Orthorhombic Ba3Co2O5 from first principles

The starting structure is that of Sr3Fe2O5 (Immm), with Fe replaced by Co, and Sr replaced by Ba.

Method
VASP relaxed the atoms and the lattice in PBE+U, with PBE PAW potentials (O, Co, Ba_sv_GW), a 520 eV cutoff, Gaussian smearing of 0.05 eV, U = 3.32 eV on Co d and 4×4×4 k-points along the computed cell's own vectors. r2SCAN was run once at that geometry, with no U, from the same starting spins. The spins are collinear and spin–orbit coupling is left out, so no moment has an orbital part. An atom's moment is the part within a sphere round it, so the atoms' moments needn't add up to the cell's. In a test, such moments on V to Ni lay typically 0.2 to 0.4 μB from measured ordered moments. In a test, a search of spin orders like the one below ended with antiparallel spins for three in four known antiferromagnets, and with parallel ones for seven in eight ferromagnets.

Computing times, on virtual CPUs of a shared server
Method | k-points | Work | Runs | Total CPU time
PBE+U (VASP) | 4×4×4 | 1 cell of 20 atoms, relaxed | 11 | 5.6 h
r2SCAN (VASP) | 4×4×4 | 1 cell of 20 atoms, fixed geometry | 1 | 76 min
A total includes any relaxation, mostly from another method's geometry, and further runs for band edges, spin states, other properties or references, whose cells and meshes can differ.

A machine-learned potential finds that the relaxed structure, once disturbed, distorts and gains about 26 meV per atom or more. The PBE+U formation energy is against the pure elements, each relaxed by the same method but with no U on Co. It includes the fitted corrections of Wang et al. (2021) that the Materials Project uses: −0.687 eV for each O and −1.638 eV for each Co. In a test on known compounds, such values lay typically 0.05 eV per atom from measured enthalpies, and over 0.18 in one case of ten. It doesn't show whether the crystal is stable against other compounds.

Structure
The crystal is orthorhombic (Immm). Its 20-atom cell in JSON:
{"lattice_angstrom": [[3.8185, -4.2385, 0.0], [3.8185, 4.2385, 0.0], [-1.9093, 2.1193, 10.4224]], "species": ["O", "O", "O", "O", "O", "O", "O", "O", "O", "O", "Co", "Co", "Co", "Co", "Ba", "Ba", "Ba", "Ba", "Ba", "Ba"], "fractional": [[0.1843, 0.0, 0.3685], [0.8157, 0.0, 0.6315], [0.3441, 0.75, 0.1883], [0.6559, 0.25, 0.8117], [0.0, 0.0, 0.0], [0.6843, 0.5, 0.3685], [0.3157, 0.5, 0.6315], [0.8441, 0.25, 0.1883], [0.1559, 0.75, 0.8117], [0.5, 0.5, 0.0], [0.0932, 0.0, 0.1865], [0.9068, 0.0, 0.8135], [0.5932, 0.5, 0.1865], [0.4068, 0.5, 0.8135], [0.3172, 0.0, 0.6344], [0.6828, 0.0, 0.3656], [0.5, 0.0, 0.0], [0.8172, 0.5, 0.6344], [0.1828, 0.5, 0.3656], [0.0, 0.5, 0.0]]}

Spin moments in μB, in the same order of atoms:
PBE+U: 0.12 −0.12 0.00 0.00 0.00 −0.12 0.12 0.00 0.00 0.00 2.54 −2.54 −2.54 2.54 0.00 0.00 0.00 0.00 0.00 0.00
r2SCAN: 0.16 −0.16 0.00 0.00 0.00 −0.16 0.16 0.00 0.00 0.00 2.49 −2.49 −2.49 2.49 0.00 0.00 0.00 0.00 0.00 0.00

Results
Net spin moment of the 20-atom cell: PBE+U gives 0.00 μB, r2SCAN gives 0.00 μB
Formation energy: PBE+U gives −2.242 eV/atom
Volume: PBE+U gives 16.87 Å³ per atom

In PBE+U the state given has antiparallel spins that cancel, and a gap at the computed k-points. Its spins started with sizes of 4 μB on Co. The cell was doubled to hold this order. The crystal was first relaxed from a start with parallel spins, and two other patterns of signs were then tried at that geometry. The lower lay 108 meV per atom of Co below the first state, so it was relaxed in its turn and is the one given. The first had parallel spins, with a net moment of 12.00 μB for this cell. An order that wasn't tried may lie lower. The relaxation kept the symmetry of the atoms and their starting spins. Any distortions of under 0.02 Å were then averaged out.